Monoclinic Ge5STe4 from first principles

This crystal was derived from Pb5STe4 (C2/m; itself made from PbTe by substitution) by replacing Pb by Ge.

The geometry is from r2SCAN (our DFT code, 500 eV cutoff) under symmetry constraints. Single-point runs followed with the hybrid HSE06 (our DFT code). Values from PBEsol (our DFT code) follow a separate relaxation.

Computing times, on virtual CPUs of a shared AMD EPYC server
Method | k-points | One run
r2SCAN (our DFT code) | 7×7×7 | 93 s on 2 CPUs
r2SCAN (GPAW) | 7×7×7 | not given
PBEsol (our DFT code) | 7×7×7 | 98 s on 1 CPU
HSE06 (our DFT code) | 4×4×4 | 42 s on 4 CPUs
One run is the wall time to compute the 10-atom cell from scratch, at fixed geometry with those k-points, plus any analysis of its bands, orbitals and charges, which differs between methods.

A machine-learned potential finds that this structure, once disturbed, distorts and gains at least 30 meV per atom. Spin-orbit coupling is left out of the properties listed below, though the crystal holds Te. The formation energy's elemental references include the S8 molecule.

Band gap (eV): r2SCAN gives 0.20, HSE06 gives 0.50, PBEsol gives 0.14
Formation energy (eV/atom): r2SCAN gives 0.000, PBEsol gives −0.104
Volume per atom (Å³): r2SCAN gives 25.17, PBEsol gives 24.30
Bulk modulus (GPa): PBEsol gives 58

The r2SCAN gap is so narrow that the bands may be crossed or inverted.

The polar vibrations of monochalcogenides of Ge, Sn or Pb are sensitive to the pseudopotential, the basis and, with a narrow gap or none, the k-mesh. Under one functional, two programs can differ on them by tens of cm⁻¹, and even on whether the cell is stable, so a difference between methods needn't come from the functional. At 0 K, PBEsol finds it unstable, with imaginary vibration at the zone centre (down to 99i cm⁻¹).

The crystal is monoclinic (C2/m). Its primitive cell in JSON:
{"lattice_angstrom": [[0.0, -4.1538, 0.0], [-6.8661, 2.0769, -0.008], [-1.8828, 2.0769, -8.8282]], "species": ["S", "Te", "Te", "Te", "Te", "Ge", "Ge", "Ge", "Ge", "Ge"], "fractional": [[0.0, 0.5, 0.5], [0.3945, 0.6939, 0.0951], [0.1942, 0.0829, 0.3055], [0.8058, 0.9171, 0.6945], [0.6055, 0.3061, 0.9049], [0.5918, 0.7761, 0.4075], [0.4082, 0.2239, 0.5925], [0.1904, 0.5983, 0.7825], [0.0, 0.0, 0.0], [0.8096, 0.4017, 0.2175]]}